Relaxed structures: Mg3Gd

One point defect at a time was put into Mg3Gd: Mg vacancy (next to 4 Gd and 4 Mg); Gd vacancy; Mg-on-Gd antisite. The perfect cell has 32 atoms. Its lattice was held, and the atoms relaxed.

A neutral Mg vacancy (next to 4 Gd and 4 Mg) in Mg3Gd (Fm-3m), 32-atom cell, spin-polarized, not the ground state, relaxed in PBEsol:
{"group": "F-43m", "cell": {"a": 14.558}, "sites": [["Gd", "16e", 0.1096, 0.1096, 0.1096], ["Gd", "16e", 0.1281, 0.1281, 0.6281], ["Mg", "4b", 0, 0, 0.5], ["Mg", "4c", 0.25, 0.25, 0.25], ["Mg", "4d", 0.25, 0.25, 0.75], ["Mg", "16e", 0.1248, 0.1248, 0.3752], ["Mg", "16e", 0.1269, 0.1269, 0.8731], ["Mg", "24f", 0, 0, 0.2576], ["Mg", "24g", 0.0069, 0.25, 0.25]]}

A neutral Mg vacancy (next to 4 Gd and 4 Mg) in Mg3Gd (Fm-3m), 32-atom cell, spin-polarized, not the ground state, relaxed in r2SCAN:
{"group": "F-43m", "cell": {"a": 14.67}, "sites": [["Gd", "16e", 0.1027, 0.1027, 0.1027], ["Gd", "16e", 0.1296, 0.1296, 0.6296], ["Mg", "4b", 0, 0, 0.5], ["Mg", "4c", 0.25, 0.25, 0.25], ["Mg", "4d", 0.25, 0.25, 0.75], ["Mg", "16e", 0.1243, 0.1243, 0.3757], ["Mg", "16e", 0.1293, 0.1293, 0.8707], ["Mg", "24f", 0, 0, 0.2603], ["Mg", "24g", 0.0109, 0.25, 0.25]]}

A neutral Gd vacancy in Mg3Gd (Fm-3m), 32-atom cell, spin-polarized, not the ground state, relaxed in PBEsol:
{"group": "Fm-3m", "cell": {"a": 14.558}, "sites": [["Gd", "4b", 0, 0, 0.5], ["Gd", "24d", 0, 0.25, 0.25], ["Mg", "8c", 0.25, 0.25, 0.25], ["Mg", "24e", 0, 0, 0.2571], ["Mg", "32f", 0.1146, 0.1146, 0.1146], ["Mg", "32f", 0.125, 0.125, 0.375]]}

A neutral Gd vacancy in Mg3Gd (Fm-3m), 32-atom cell, spin-polarized, not the ground state, relaxed in r2SCAN:
{"group": "Fm-3m", "cell": {"a": 14.67}, "sites": [["Gd", "4b", 0, 0, 0.5], ["Gd", "24d", 0, 0.25, 0.25], ["Mg", "8c", 0.25, 0.25, 0.25], ["Mg", "24e", 0, 0, 0.2569], ["Mg", "32f", 0.1144, 0.1144, 0.1144], ["Mg", "32f", 0.1247, 0.1247, 0.3753]]}

A neutral Mg-on-Gd antisite in Mg3Gd (Fm-3m), 32-atom cell, spin-polarized, not the ground state, relaxed in PBEsol:
{"group": "Fm-3m", "cell": {"a": 14.558}, "sites": [["Gd", "4b", 0, 0, 0.5], ["Gd", "24d", 0, 0.25, 0.25], ["Mg", "4a", 0, 0, 0], ["Mg", "8c", 0.25, 0.25, 0.25], ["Mg", "24e", 0, 0, 0.2532], ["Mg", "32f", 0.1201, 0.1201, 0.1201], ["Mg", "32f", 0.1249, 0.1249, 0.3751]]}

A neutral Mg-on-Gd antisite in Mg3Gd (Fm-3m), 32-atom cell, spin-polarized, not the ground state, relaxed in r2SCAN:
{"group": "Fm-3m", "cell": {"a": 14.67}, "sites": [["Gd", "4b", 0, 0, 0.5], ["Gd", "24d", 0, 0.25, 0.25], ["Mg", "4a", 0, 0, 0], ["Mg", "8c", 0.25, 0.25, 0.25], ["Mg", "24e", 0, 0, 0.2532], ["Mg", "32f", 0.1196, 0.1196, 0.1196], ["Mg", "32f", 0.1247, 0.1247, 0.3753]]}
